Crystal record: RbCu4Bi3 (P4/mmm)

This crystal was built from RbMg4Bi3 (P4/mmm) by replacing Mg by Cu.

How was it computed?
We optimised the atoms and lattice with plane-wave r2SCAN in VASP, keeping the symmetry. We then ran the hybrid HSE06 (VASP) on the result. For comparison we relaxed it with PBEsol (GPAW) and the machine-learned potential SevenNet-l3i5.

Computing times, on virtual CPUs of a shared Intel Xeon server
Method | k-points | One run
r2SCAN (VASP) | 7×7×3 | not given
PBEsol (GPAW) | 7×7×3 | 87 s on 2 CPUs
MN12-L (VASP) | 7×7×3 | not given
r2SCAN+D3(BJ) (VASP) | 7×7×3 | not given
HSE03 (VASP) | 4×4×2 | not given
HSE06 (VASP) | 8×8×4 | not given
SevenNet-l3i5 | n/a | under 1 s on 1 CPU
One run is the wall time to compute the 8-atom cell from scratch, at fixed geometry with those k-points, plus any analysis of its bands, orbitals and charges, which differs between methods. HSE06 (VASP) takes its exact exchange from every second k-point along each axis.

The cell's proportions changed by 58% as it relaxed. In a related crystal, the density of states at E_F still moved on a denser k-mesh. HSE06 tends to make a metal's bands too wide and its moments too large, so a GGA is often nearer to measurement. The density of states is a broadened average over interpolated bands, and can be 20% or more from the value at the Fermi level itself.

Where are the atoms?
The crystal is tetragonal (P4/mmm). Its primitive cell in POSCAR format:
RbCu4Bi3
1.0
3.7419 0 0
0 3.7419 0
0 0 13.4702
Cu Rb Bi
4 1 3
Direct
0 0.5 0.3471
0 0.5 0.6529
0.5 0 0.3471
0.5 0 0.6529
0 0 0
0 0 0.5
0.5 0.5 0.2022
0.5 0.5 0.7978

What does the calculation predict?
Property | r2SCAN | HSE06 | PBEsol | SevenNet-l3i5
Formation energy (eV/atom) | 0.069 | n/a | 0.075 | 0.056
Volume per atom (Å³) | 23.58 | n/a | 22.96 | 24.63
Bulk modulus (GPa) | n/a | n/a | n/a | 30
Density of states at E_F (states/eV per atom) | 0.26 | 0.19 | 0.27 | n/a

It has no band gap in r2SCAN, and the states at the Fermi level are mainly Bi p and Cu d. It has none in HSE06 either.

What is known of its stability?
At 0 K, SevenNet-l3i5 finds no imaginary vibration in a supercell of 32 atoms. In r2SCAN it is unstable against its elements.